Relaxed structures: CuSi

In CuSi, every Si atom was replaced by Ge or Sn. Each began in the structure of CuSi, and the atoms and the lattice relaxed within its symmetry.

CuSi (Immm), relaxed in r2SCAN+rVV10:
{"group": "Immm", "cell": {"a": 2.505, "b": 3.623, "c": 12.075}, "sites": [["Cu", "4i", 0, 0, 0.1827], ["Si", "4i", 0, 0, 0.4007]]}

CuGe (Immm), relaxed in r2SCAN:
{"group": "Immm", "cell": {"a": 2.635, "b": 3.696, "c": 12.676}, "sites": [["Cu", "4i", 0, 0, 0.1892], ["Ge", "4i", 0, 0, 0.3984]]}

CuGe (Immm), relaxed in PBEsol:
{"group": "Immm", "cell": {"a": 2.626, "b": 3.643, "c": 12.746}, "sites": [["Cu", "4i", 0, 0, 0.1922], ["Ge", "4i", 0, 0, 0.3988]]}

CuSn (I4/mmm), unstable to distortion according to a learned potential, relaxed in r2SCAN:
{"group": "I4/mmm", "cell": {"a": 3.141, "c": 15.582}, "sites": [["Cu", "4e", 0, 0, 0.2115], ["Sn", "4e", 0, 0, 0.3984]]}

CuSn (I4/mmm), unstable to distortion according to a learned potential, relaxed in PBEsol:
{"group": "I4/mmm", "cell": {"a": 3.123, "c": 15.484}, "sites": [["Cu", "4e", 0, 0, 0.2115], ["Sn", "4e", 0, 0, 0.3989]]}

CuSn (I4/mmm), unstable to distortion according to a learned potential, relaxed in r2SCAN+rVV10:
{"group": "I4/mmm", "cell": {"a": 3.122, "c": 15.489}, "sites": [["Cu", "4e", 0, 0, 0.2111], ["Sn", "4e", 0, 0, 0.399]]}

CuGe (Immm), held on the lattice of CuSi, relaxed in r2SCAN:
{"group": "Immm", "cell": {"a": 2.508, "b": 3.646, "c": 12.096}, "sites": [["Cu", "4i", 0, 0, 0.1876], ["Ge", "4i", 0, 0, 0.3994]]}

CuGe (Immm), held on the lattice of CuSi, relaxed in PBEsol:
{"group": "Immm", "cell": {"a": 2.507, "b": 3.614, "c": 12.086}, "sites": [["Cu", "4i", 0, 0, 0.1892], ["Ge", "4i", 0, 0, 0.3996]]}
